Relaxed structures: GdTlSe2

Films of GdTlSe2 with (11-20) faces were cut to different thicknesses. Each has the bulk's composition, and bare surfaces. The in-plane lattice was held at the bulk's, and all atoms relaxed.

The (11-20) surface of GdTlSe2 (R-3m), 4.1 Å film, spin-polarized, relaxed in PBEsol:
8
Lattice="7.9591 0 0 -2.1629 6.8533 0 0 0 15.0746" pbc="T T F"
Se 1.73 1.537 6.473
Se 4.066 5.316 6.473
Tl -1.081 3.427 6.562
Gd 3.98 0 7.04
Gd 2.898 3.427 8.035
Tl 0 0 8.512
Se 5.148 1.89 8.602
Se 0.649 4.964 8.602

The (11-20) surface of GdTlSe2 (R-3m), 6.2 Å film, spin-polarized, relaxed in PBEsol:
12
Lattice="7.9591 0 0 -2.1629 6.8533 0 0 0 17.1491" pbc="T T F"
Se 1.865 1.705 6.5
Tl -1.081 3.427 6.465
Se 3.931 5.148 6.5
Gd 3.98 0 6.717
Tl 0 0 8.575
Se 5.24 1.69 8.575
Gd 2.898 3.427 8.575
Se 0.556 5.163 8.575
Gd 3.98 0 10.432
Se 1.865 1.705 10.649
Se 3.931 5.148 10.649
Tl -1.081 3.427 10.684

The (11-20) surface of GdTlSe2 (R-3m), 8.3 Å film, spin-polarized, relaxed in PBEsol:
16
Lattice="7.9591 0 0 -2.1629 6.8533 0 0 0 19.2237" pbc="T T F"
Se 1.819 1.689 6.472
Se 3.977 5.165 6.472
Tl -1.081 3.427 6.646
Gd 3.98 0 6.811
Tl 0 0 8.338
Gd 2.898 3.427 8.373
Se 5.164 1.651 8.619
Se 0.632 5.202 8.619
Se 1.713 1.775 10.605
Se 4.083 5.078 10.605
Gd 3.98 0 10.851
Tl -1.081 3.427 10.886
Gd 2.898 3.427 12.413
Tl 0 0 12.578
Se 5.058 1.738 12.751
Se 0.738 5.115 12.751
